Relaxed structures: In6PSb5

In In6PSb5, every In atom was replaced by Al or Ga. Each began in the structure of In6PSb5, and the atoms and the lattice relaxed within its symmetry.

In6PSb5 (Pmmm), unstable to distortion according to a learned potential, relaxed in PBEsol (VASP):
{"group": "Pmmm", "cell": {"a": 3.543, "b": 7.671, "c": 11.027}, "sites": [["In", "2m", 0, 0.2238, 0], ["In", "4u", 0, 0.2875, 0.3506], ["P", "1h", 0.5, 0.5, 0.5], ["Sb", "1d", 0.5, 0, 0.5], ["Sb", "2s", 0.5, 0, 0.1952], ["Sb", "2t", 0.5, 0.5, 0.1506]]}

Ga6PSb5 (Pmmm), held on the lattice of In6PSb5, relaxed in PBEsol (VASP):
{"group": "Pmmm", "cell": {"a": 3.546, "b": 7.678, "c": 11.023}, "sites": [["Ga", "2m", 0, 0.2607, 0], ["Ga", "4u", 0, 0.3015, 0.3665], ["P", "1h", 0.5, 0.5, 0.5], ["Sb", "1d", 0.5, 0, 0.5], ["Sb", "2s", 0.5, 0, 0.1352], ["Sb", "2t", 0.5, 0.5, 0.1526]]}
